Relaxed structures: SrHfSb2Te2

One point defect at a time was put into strained SrHfSb2Te2: Sr-on-Te antisite (9-fold site); Hf vacancy; Hf interstitial. The perfect cell has 24 atoms. Its lattice was held, and the atoms relaxed.

A neutral Sr-on-Te antisite (9-fold site) in SrHfSb2Te2 (Pmm2), under -0.75% of biaxial strain in the (100) plane (on the ordered crystal's own axes), 24-atom cell, relaxed in PBEsol (VASP):
{"group": "Fmm2", "cell": {"a": 8.523, "b": 16.773, "c": 18.417}, "sites": [["Hf", "4a", 0, 0, 0.5056], ["Hf", "4a", 0, 0, 0.9895], ["Hf", "8c", 0, 0.2439, 0.0093], ["Sb", "8b", 0.25, 0.25, 0.3956], ["Sb", "8c", 0, 0.1261, 0.8852], ["Sb", "8c", 0, 0.1262, 0.3887], ["Sb", "8d", 0.243, 0, 0.3813], ["Sr", "4a", 0, 0, 0.1611], ["Sr", "16e", 0.2282, 0.1354, 0.7441], ["Te", "4a", 0, 0, 0.6731], ["Te", "8c", 0, 0.2378, 0.1704], ["Te", "16e", 0.2375, 0.1144, 0.0584]]}

A neutral Hf vacancy in SrHfSb2Te2 (Pmm2), under -0.75% of biaxial strain in the (100) plane (on the ordered crystal's own axes), 24-atom cell, relaxed in PBEsol (VASP):
{"group": "Fmm2", "cell": {"a": 8.523, "b": 16.773, "c": 18.417}, "sites": [["Hf", "4a", 0, 0, 0.5126], ["Hf", "8c", 0, 0.2497, 0.5073], ["Sb", "8b", 0.25, 0.25, 0.3826], ["Sb", "8c", 0, 0.1244, 0.3833], ["Sb", "8c", 0, 0.1273, 0.8893], ["Sb", "8d", 0.2487, 0, 0.9015], ["Sr", "16e", 0.2493, 0.1233, 0.7371], ["Te", "4a", 0, 0, 0.1805], ["Te", "4a", 0, 0, 0.672], ["Te", "8c", 0, 0.2489, 0.6686], ["Te", "16e", 0.2388, 0.1307, 0.5529]]}

A neutral Hf interstitial in SrHfSb2Te2 (Pmm2), under -0.75% of biaxial strain in the (100) plane (on the ordered crystal's own axes), 24-atom cell, spin-polarized, relaxed in PBEsol (VASP):
{"group": "Fmm2", "cell": {"a": 8.523, "b": 16.773, "c": 18.417}, "sites": [["Hf", "4a", 0, 0, 0.9587], ["Hf", "8c", 0, 0.1348, 0.3827], ["Hf", "8c", 0, 0.1567, 0.8807], ["Sb", "4a", 0, 0, 0.2667], ["Sb", "4a", 0, 0, 0.7984], ["Sb", "8c", 0, 0.2437, 0.2516], ["Sb", "16e", 0.2453, 0.1256, 0.7645], ["Sr", "8b", 0.25, 0.25, 0.1149], ["Sr", "8d", 0.2375, 0, 0.6215], ["Te", "8b", 0.25, 0.25, 0.4364], ["Te", "8c", 0, 0.1258, 0.0502], ["Te", "8c", 0, 0.1294, 0.5507], ["Te", "8d", 0.1904, 0, 0.4338]]}
